Relaxed structures: SnCdO2

In SnCdO2 at 4 GPa, every Cd atom was replaced by Mg or Cu. Each began in the structure of SnCdO2, and the atoms and the lattice relaxed at 4 GPa within its symmetry.

SnCdO2 (P4mm), at 4 GPa, relaxed in PBE+D3(BJ) (GPAW):
{"group": "P4mm", "cell": {"a": 3.887, "c": 4.041}, "sites": [["Cd", "1b", 0.5, 0.5, 0.7367], ["O", "2c", 0, 0.5, 0.0076], ["Sn", "1a", 0, 0, 0.2481]]}

SnMgO2 (P4mm), at 4 GPa, relaxed in PBE+D3(BJ) (GPAW):
{"group": "P4mm", "cell": {"a": 3.814, "c": 4.133}, "sites": [["Mg", "1b", 0.5, 0.5, 0.8305], ["O", "2c", 0, 0.5, 0.9699], ["Sn", "1a", 0, 0, 0.2297]]}
